Relaxed structures: K3H2F

In K3H2F at 1.5 GPa, every K atom was replaced by Na, Ag, Cs or Tl. Each began in the structure of K3H2F, and the atoms and the lattice relaxed at 1.5 GPa within its symmetry.

K3H2F (Immm), at 1.5 GPa, relaxed in HSEsol+SOC (our DFT code):
{"group": "Immm", "cell": {"a": 3.784, "b": 5.345, "c": 11.384}, "sites": [["F", "2d", 0, 0.5, 0], ["H", "4j", 0, 0.5, 0.333], ["K", "2a", 0, 0, 0], ["K", "4i", 0, 0, 0.3401]]}

K3H2F (Immm), at 1.5 GPa, relaxed in optB88-vdW (SIESTA):
{"group": "Immm", "cell": {"a": 3.807, "b": 5.375, "c": 11.444}, "sites": [["F", "2d", 0, 0.5, 0], ["H", "4j", 0, 0.5, 0.3331], ["K", "2a", 0, 0, 0], ["K", "4i", 0, 0, 0.339]]}

Na3H2F (Immm), at 1.5 GPa, relaxed in r2SCAN (our DFT code):
{"group": "Immm", "cell": {"a": 3.288, "b": 4.639, "c": 9.878}, "sites": [["F", "2d", 0, 0.5, 0], ["H", "4j", 0, 0.5, 0.3335], ["Na", "2a", 0, 0, 0], ["Na", "4i", 0, 0, 0.3372]]}

Na3H2F (Immm), at 1.5 GPa, relaxed in PBEsol (our DFT code):
{"group": "Immm", "cell": {"a": 3.297, "b": 4.649, "c": 9.899}, "sites": [["F", "2d", 0, 0.5, 0], ["H", "4j", 0, 0.5, 0.3333], ["Na", "2a", 0, 0, 0], ["Na", "4i", 0, 0, 0.3368]]}

Na3H2F (Immm), at 1.5 GPa, relaxed in HSE06 (our DFT code):
{"group": "Immm", "cell": {"a": 3.304, "b": 4.662, "c": 9.925}, "sites": [["F", "2d", 0, 0.5, 0], ["H", "4j", 0, 0.5, 0.3334], ["Na", "2a", 0, 0, 0], ["Na", "4i", 0, 0, 0.3369]]}

Na3H2F (Immm), at 1.5 GPa, relaxed in HSEsol+SOC (our DFT code):
{"group": "Immm", "cell": {"a": 3.277, "b": 4.624, "c": 9.849}, "sites": [["F", "2d", 0, 0.5, 0], ["H", "4j", 0, 0.5, 0.3334], ["Na", "2a", 0, 0, 0], ["Na", "4i", 0, 0, 0.3376]]}

Ag3H2F (Immm), at 1.5 GPa, relaxed in r2SCAN (our DFT code):
{"group": "Immm", "cell": {"a": 2.943, "b": 5.098, "c": 9.477}, "sites": [["Ag", "2a", 0, 0, 0], ["Ag", "4i", 0, 0, 0.2898], ["F", "2d", 0, 0.5, 0], ["H", "4j", 0, 0.5, 0.3431]]}

Ag3H2F (Immm), at 1.5 GPa, relaxed in PBEsol (our DFT code):
{"group": "Immm", "cell": {"a": 2.879, "b": 5.04, "c": 9.449}, "sites": [["Ag", "2a", 0, 0, 0], ["Ag", "4i", 0, 0, 0.289], ["F", "2d", 0, 0.5, 0], ["H", "4j", 0, 0.5, 0.3479]]}

Ag3H2F (Immm), at 1.5 GPa, relaxed in HSE06 (our DFT code):
{"group": "Immm", "cell": {"a": 2.985, "b": 5.124, "c": 9.54}, "sites": [["Ag", "2a", 0, 0, 0], ["Ag", "4i", 0, 0, 0.29], ["F", "2d", 0, 0.5, 0], ["H", "4j", 0, 0.5, 0.3403]]}

Ag3H2F (Immm), at 1.5 GPa, relaxed in HSEsol+SOC (our DFT code):
{"group": "Immm", "cell": {"a": 2.934, "b": 4.987, "c": 9.443}, "sites": [["Ag", "2a", 0, 0, 0], ["Ag", "4i", 0, 0, 0.2902], ["F", "2d", 0, 0.5, 0], ["H", "4j", 0, 0.5, 0.3427]]}

Cs3H2F (Immm), at 1.5 GPa, relaxed in r2SCAN (our DFT code):
{"group": "Immm", "cell": {"a": 4.259, "b": 6.036, "c": 12.864}, "sites": [["Cs", "2a", 0, 0, 0], ["Cs", "4i", 0, 0, 0.3399], ["F", "2d", 0, 0.5, 0], ["H", "4j", 0, 0.5, 0.3318]]}

Cs3H2F (Immm), at 1.5 GPa, relaxed in PBEsol (our DFT code):
{"group": "Immm", "cell": {"a": 4.199, "b": 5.948, "c": 12.663}, "sites": [["Cs", "2a", 0, 0, 0], ["Cs", "4i", 0, 0, 0.3383], ["F", "2d", 0, 0.5, 0], ["H", "4j", 0, 0.5, 0.3323]]}

Cs3H2F (Immm), at 1.5 GPa, relaxed in HSE06 (our DFT code):
{"group": "Immm", "cell": {"a": 4.284, "b": 6.067, "c": 12.904}, "sites": [["Cs", "2a", 0, 0, 0], ["Cs", "4i", 0, 0, 0.3389], ["F", "2d", 0, 0.5, 0], ["H", "4j", 0, 0.5, 0.3324]]}

Cs3H2F (Immm), at 1.5 GPa, relaxed in HSEsol+SOC (our DFT code):
{"group": "Immm", "cell": {"a": 4.205, "b": 5.957, "c": 12.683}, "sites": [["Cs", "2a", 0, 0, 0], ["Cs", "4i", 0, 0, 0.3392], ["F", "2d", 0, 0.5, 0], ["H", "4j", 0, 0.5, 0.3321]]}

Tl3H2F (Immm), at 1.5 GPa, relaxed in r2SCAN (our DFT code) (doubtful: two programs disagree under PBEsol):
{"group": "Immm", "cell": {"a": 3.754, "b": 5.353, "c": 11.481}, "sites": [["F", "2d", 0, 0.5, 0], ["H", "4j", 0, 0.5, 0.3461], ["Tl", "2a", 0, 0, 0], ["Tl", "4i", 0, 0, 0.33]]}

Tl3H2F (Immm), at 1.5 GPa, relaxed in PBEsol (our DFT code) (doubtful: two programs disagree under PBEsol):
{"group": "Immm", "cell": {"a": 3.531, "b": 5.288, "c": 11.143}, "sites": [["F", "2d", 0, 0.5, 0], ["H", "4j", 0, 0.5, 0.3794], ["Tl", "2a", 0, 0, 0], ["Tl", "4i", 0, 0, 0.3177]]}

Tl3H2F (Immm), at 1.5 GPa, relaxed in HSE06 (our DFT code):
{"group": "Immm", "cell": {"a": 3.805, "b": 5.399, "c": 11.62}, "sites": [["F", "2d", 0, 0.5, 0], ["H", "4j", 0, 0.5, 0.3433], ["Tl", "2a", 0, 0, 0], ["Tl", "4i", 0, 0, 0.3304]]}

Tl3H2F (Immm), at 1.5 GPa, relaxed in HSEsol+SOC (our DFT code) (doubtful: it relaxed to a cell whose proportions differ from the given one's by over 8%):
{"group": "Immm", "cell": {"a": 3.372, "b": 5.172, "c": 11.586}, "sites": [["F", "2d", 0, 0.5, 0], ["H", "4j", 0, 0.5, 0.3922], ["Tl", "2a", 0, 0, 0], ["Tl", "4i", 0, 0, 0.3108]]}

Tl3H2F (Immm), at 1.5 GPa, relaxed in optB88-vdW (SIESTA):
{"group": "Immm", "cell": {"a": 3.838, "b": 5.435, "c": 11.603}, "sites": [["F", "2d", 0, 0.5, 0], ["H", "4j", 0, 0.5, 0.3408], ["Tl", "2a", 0, 0, 0], ["Tl", "4i", 0, 0, 0.332]]}
